Magnetic moments of GdPd3P (P4/nmm)

The starting structure is that of EuPt3P (P4/nmm), with Eu replaced by Gd, and Pt replaced by Pd.

Method
VASP relaxed the atoms and the lattice in PBE+U, with PBE PAW potentials (P, Pd, Gd), a 520 eV cutoff, Gaussian smearing of 0.1 eV, U = 6 eV on Gd f and 5×5×5 k-points along the computed cell's own vectors. The spins are collinear and spin–orbit coupling is left out, so no moment has an orbital part. An atom's moment is the part within a sphere round it, so the atoms' moments needn't add up to the cell's. In a test, a search of spin orders like the one below ended with antiparallel spins for three in four known antiferromagnets, and with parallel ones for seven in eight ferromagnets.

Computing times, on virtual CPUs of a shared server
Method | k-points | Work | Runs | Total CPU time
PBE+U (VASP) | 5×5×5 | 1 cell of 10 atoms, relaxed | 6 | 5.6 h
A total includes any relaxation, mostly from another method's geometry, and further runs for band edges, spin states, other properties or references, whose cells and meshes can differ.

The PBE+U formation energy is against the pure elements, each relaxed by the same method, and has no fitted corrections. In a test on known compounds, such values lay typically 0.05 eV per atom from measured enthalpies, and over 0.18 in one case of ten. It doesn't show whether the crystal is stable against other compounds.

Structure
The crystal is tetragonal, P4/nmm (No. 129, origin choice 1), with a = 5.712 Å, c = 5.489 Å. These and the sites are of the conventional cell, and the computed one has 10 atoms.

Element | Site | Position | Spin moment in PBE+U (μB)
P | 2c | 1/2, 0, 0.2642 | −0.02
Pd | 2c | 0, 1/2, 0.1527 | −0.02
Pd | 4e | 1/4, 1/4, 1/2 | −0.02
Gd | 2a | 0, 0, 0 | 6.90

Results
Net spin moment of the 10-atom cell: PBE+U gives 14.25 μB
Formation energy: PBE+U gives −0.881 eV/atom
Volume: PBE+U gives 17.91 Å³ per atom

In PBE+U the state given has parallel spins, and no gap or one of under 0.1 eV. Its spins started with sizes of 7 μB on Gd. The crystal was first relaxed from a start with parallel spins, and two other patterns of signs were then tried at that geometry. The first state is the one given. The nearest other had antiparallel spins that cancel, and lay 3 meV per atom of Gd above it. So small a difference leaves the true order open. The relaxation kept the symmetry of the atoms and their starting spins. Any distortions of under 0.02 Å were then averaged out.